Relaxed structures: Fe3Pd4Ni

In Fe3Pd4Ni, one Pd atom in 16 was replaced by Co or Ag. All runs used one cell of 32 atoms, in which the atoms and the lattice relaxed.

Fe3Pd4Ni (C2/m), spin-polarized, relaxed in PBEsol:
{"group": "C2/m", "cell": {"a": 5.339, "b": 5.341, "c": 7.804, "beta": 109.97}, "sites": [["Fe", "2a", 0, 0, 0], ["Fe", "4i", 0.2494, 0.5, 0.4988], ["Ni", "2b", 0, 0.5, 0], ["Pd", "8j", 0.1256, 0.25, 0.7513]]}

Co substituting for Pd in Fe3Pd4Ni (C2/m), 1 in 16, spin-polarized, relaxed in PBEsol:
32
Lattice="-0.0009 -7.5135 0.0017 7.5402 0.0009 0.0015 1.8863 -1.8798 7.3063" pbc="T T T"
Fe 7.539 -7.432 0.038
Ni 1.819 -5.638 0.023
Ni 5.722 -5.647 0.025
Fe 7.548 -3.84 0.042
Fe 3.76 -3.729 0.007
Ni 1.913 -1.875 0.007
Ni 5.626 -1.862 0.008
Fe 3.772 -0.025 0.001
Pd 1.861 -7.491 1.82
Pd 5.678 -7.49 1.819
Pd 3.77 -5.636 1.799
Co 7.541 -5.635 1.826
Pd 1.863 -3.78 1.814
Pd 5.677 -3.78 1.812
Pd 3.77 -1.878 1.838
Pd 7.54 -1.878 1.798
Fe 7.531 -7.449 3.633
Fe 1.844 -5.623 3.626
Fe 5.696 -5.639 3.629
Fe 7.543 -3.821 3.632
Fe 1.876 -1.896 3.638
Fe 5.666 -1.873 3.641
Fe 3.781 -7.507 3.66
Fe 3.766 -3.764 3.66
Pd 1.883 -7.514 5.446
Pd 5.657 -7.512 5.52
Pd 3.767 -5.636 5.486
Pd 7.544 -5.636 5.53
Pd 1.883 -3.759 5.519
Pd 5.658 -3.759 5.47
Pd 3.768 -1.878 5.488
Pd 7.544 -1.877 5.474

Co substituting for Pd in Fe3Pd4Ni (C2/m), 1 in 16, spin-polarized, relaxed in r2SCAN:
32
Lattice="0 -7.62 -0.0027 7.6486 0 -0.003 1.9093 -1.9024 7.3389" pbc="T T T"
Fe 7.641 -7.539 0.032
Ni 1.837 -5.716 0.021
Ni 5.814 -5.74 0.021
Fe 0.012 -3.896 0.043
Fe 3.81 -3.776 0.002
Ni 1.942 -1.905 0.003
Ni 5.705 -1.875 0.004
Pd 1.894 -7.604 1.807
Pd 5.752 -7.604 1.814
Pd 3.824 -5.716 1.776
Co 7.648 -5.716 1.806
Pd 1.896 -3.826 1.805
Pd 5.752 -3.826 1.791
Pd 3.824 -1.904 1.836
Pd 7.648 -1.904 1.779
Fe 7.639 -7.534 3.63
Fe 1.868 -5.699 3.645
Fe 5.776 -5.714 3.648
Fe 7.648 -3.891 3.627
Fe 3.836 -7.608 3.662
Fe 3.819 -3.819 3.661
Fe 1.906 -1.924 3.665
Fe 5.741 -1.901 3.668
Pd 1.909 -7.616 5.472
Pd 3.816 -5.714 5.524
Pd 5.736 -3.809 5.502
Pd 3.816 -1.901 5.534
Pd 7.652 -1.901 5.491
Pd 5.736 -7.616 5.559
Pd 7.652 -5.714 5.587
Pd 1.907 -3.809 5.563
Fe 5.743 -1.934 7.336

Ag substituting for Pd in Fe3Pd4Ni (C2/m), 1 in 16, spin-polarized, relaxed in PBEsol:
32
Lattice="-0.0012 -7.564 0.0018 7.5459 0.0012 0.0017 1.8878 -1.8925 7.3612" pbc="T T T"
Fe 3.775 -7.546 0.003
Ni 1.867 -1.892 0
Pd 1.889 -7.57 1.831
Pd 5.656 -7.569 1.839
Pd 3.772 -5.673 1.843
Ag 7.546 -5.672 1.802
Pd 1.889 -3.777 1.835
Pd 5.656 -3.776 1.834
Pd 3.773 -1.891 1.819
Pd 7.546 -1.89 1.851
Fe 3.765 -7.567 3.695
Fe 7.554 -7.584 3.712
Fe 1.905 -5.685 3.687
Fe 5.64 -5.668 3.686
Fe 3.778 -3.779 3.69
Fe 7.54 -3.761 3.707
Fe 1.895 -1.882 3.677
Fe 5.653 -1.895 3.676
Pd 5.658 -7.565 5.512
Pd 3.774 -5.673 5.539
Pd 7.546 -5.672 5.52
Pd 1.889 -3.782 5.508
Pd 5.658 -3.782 5.548
Pd 3.775 -1.892 5.535
Pd 7.546 -1.892 5.537
Pd 1.888 -7.566 5.566
Ni 3.814 -7.564 7.349
Ni 7.506 -7.56 7.349
Fe 1.881 -5.618 7.34
Fe 1.886 -1.95 7.341
Fe 5.666 -5.691 7.361
Ni 7.565 -3.786 7.362

Ag substituting for Pd in Fe3Pd4Ni (C2/m), 1 in 16, spin-polarized, relaxed in r2SCAN:
32
Lattice="0.0005 -7.6667 -0.0023 7.6387 -0.0005 -0.0022 1.9077 -1.9145 7.4169" pbc="T T T"
Fe 3.812 -7.651 -0.002
Ni 1.885 -1.911 0
Pd 1.91 -7.671 1.831
Pd 5.73 -7.671 1.817
Ag 7.639 -5.75 1.802
Pd 3.82 -5.75 1.831
Pd 1.909 -3.829 1.824
Pd 5.729 -3.829 1.836
Pd 3.819 -1.917 1.81
Pd 7.639 -1.917 1.847
Fe 3.812 -7.665 3.706
Fe 7.646 -7.708 3.726
Fe 1.946 -5.763 3.724
Fe 5.692 -5.745 3.721
Fe 3.823 -3.833 3.704
Fe 7.631 -3.79 3.723
Fe 1.918 -1.904 3.716
Fe 5.719 -1.919 3.713
Pd 7.636 -5.747 5.539
Pd 1.91 -7.666 5.633
Pd 5.726 -7.666 5.559
Pd 3.819 -5.747 5.608
Pd 1.91 -3.83 5.561
Pd 5.725 -3.831 5.607
Pd 3.819 -1.916 5.586
Pd 7.636 -1.916 5.614
Ni 3.856 -7.672 7.4
Ni 7.601 -7.641 7.394
Fe 5.743 -5.763 7.411
Fe 9.529 -5.688 7.386
Ni 7.66 -3.853 7.412
Fe 1.917 -1.976 7.394
